Crystal record: CrRu2 (I4/mmm)

CrRu2 was derived from CrRh2 (P63/mmc) by replacing Rh by Au, then replacing Au by Ru.

How was it computed?
Structure relaxed by r2SCAN in a DFT program. Relaxed separately: the hybrid HSE06 and PBEsol.

Computing times, on virtual CPUs of a shared AMD EPYC server
Method | k-points | One run
r2SCAN | 10×10×9 | 82 s on 1 CPU
PBEsol | 10×10×9 | 51 s on 1 CPU
r2SCAN (second run) | 10×10×9 | 56 s on 1 CPU
HSE06 | 8×8×7 | 84 s on 4 CPUs
PBEsol+DMFT (w2dynamics) | 16×16×16 | not given
One run is the wall time to compute the 6-atom cell from scratch, at fixed geometry with those k-points, plus any analysis of its bands, orbitals and charges, which differs between methods. DMFT's k-points and times are for primitive cells, which can have fewer atoms, and one run covers its bands and all the iterations of its loop.

The properties listed below are for a state with no moment on Cr. HSE06 tends to make a metal's bands too wide and its moments too large, so a GGA is often nearer to measurement. The density of states is a broadened average over interpolated bands, and can be 20% or more from the value at the Fermi level itself.

Where are the atoms?
The crystal is tetragonal (I4/mmm). Its 6-atom cell in extended XYZ format, in Å:
6
Lattice="5.5158 -1.6239 0.9376 -5.5158 -1.6239 0.9376 0 -1.875 -3.2477" pbc="T T T"
Cr 2.758 -2.093 0.126
Cr -2.758 -3.03 -1.498
Ru 4.533 -3.03 -1.498
Ru 0.983 -3.03 -1.498
Ru -0.983 -2.093 0.126
Ru -4.533 -2.093 0.126

What is known of its stability?
At 0 K, r2SCAN finds no imaginary vibration at the zone centre. In r2SCAN it is unstable against its elements.

What does the calculation predict?
Property | r2SCAN | HSE06 | PBEsol
Formation energy (eV/atom) | 0.246 | 0.570 | 0.144
Volume per atom (Å³) | 12.93 | 12.68 | 12.76
Bulk modulus (GPa) | n/a | n/a | 315
Density of states within 0.4 eV of E_F (states/eV per atom) | 1.23 | 0.95 | 1.28
Shear modulus (GPa) | n/a | n/a | 151
Debye temperature from elasticity (K) | n/a | n/a | 527

It has no band gap in r2SCAN, and the states at the Fermi level are mainly Ru d and Cr d. It has none in HSE06 either. The machine-learned potential PET-OMat-S has no result, as it relaxes the parent to another structure. Dynamical mean-field theory (PBEsol+DMFT in w2dynamics; U = 4.5 eV and J = 0.7 eV on Cr d; U = 4.7 eV and J = 0.62 eV on Ru d) describes the paramagnet at 600 K. Such results depend on U and J. The paramagnet is a Fermi liquid. It has a mass enhancement of 1.3 and no large unscreened d moment.